Relaxed structures: TiCo5

In TiCo5, a fraction x of the Ti atoms was replaced by Nb. Every composition used one cell of 12 atoms with 2 of these sites, and the atoms and the lattice relaxed.

TiNbCo10 (C2/m), spin-polarized, relaxed in PBEsol:
{"group": "C2/m", "cell": {"a": 7.046, "b": 7.041, "c": 5.653, "beta": 108.15}, "sites": [["Co", "4e", 0.25, 0.25, 0], ["Co", "4i", 0.1618, 0.5, 0.6531], ["Co", "4i", 0.164, 0, 0.65], ["Co", "8j", 0.0873, 0.2513, 0.3491], ["Nb", "2a", 0, 0, 0], ["Ti", "2b", 0, 0.5, 0]]}
